Tetragonal Ca4ZnO5 from first principles

This crystal was derived from Mg4ZnO5 (I4/mmm; itself made from MgO by substitution) by replacing Mg by Ca.

VASP relaxed the cell in PBE, with PBE PAW potentials (O, Ca_sv, Zn), a 520 eV cutoff, Gaussian smearing of 0.1 eV. That geometry also served for r2SCAN (VASP).

Computing times, on virtual CPUs of a shared server
Method | k-points | One run
PBE (VASP) | 9×9×9 | 3.1 min on 2 CPUs
r2SCAN (VASP) | 9×9×9 | 13 min on 4 CPUs
One run is the wall time to compute the 10-atom cell from scratch, at fixed geometry with those k-points, plus any analysis of its bands, orbitals and charges, which differs between methods.

A machine-learned potential finds that this structure, once disturbed, distorts and gains at least 14 meV per atom.

data_Ca4ZnO5
_symmetry_space_group_name_H-M 'I4/mmm'
_symmetry_Int_Tables_number 139
_cell_length_a 3.384
_cell_length_b 3.384
_cell_length_c 23.489
_cell_angle_alpha 90
_cell_angle_beta 90
_cell_angle_gamma 90
loop_
_atom_site_label
_atom_site_fract_x
_atom_site_fract_y
_atom_site_fract_z
O1 0 0 0.5
O2 0 0 0.0929
O3 0 0 0.3012
Ca1 0 0 0.4061
Ca2 0 0 0.1982
Zn1 0 0 0

Ca has 6 O at 2.21 to 2.47 Å; Zn has 6 O at 2.18 to 2.39 Å.

At 0 K, PBE finds it unstable, with imaginary vibration at the zone centre (down to 165i cm⁻¹).

Property | PBE | r2SCAN
Band gap (eV) | 2.44 | 2.98
Formation energy (eV/atom) | −2.598 | n/a
Volume per atom (Å³) | 13.45 | n/a
Harmonic-mean electron mass (m_e) | 0.464 | n/a
Highest TO phonon at Γ (cm⁻¹) | 599 | n/a

In PBE the gap is indirect; the valence edge is mainly O p; the conduction edge is mainly Zn s and O p.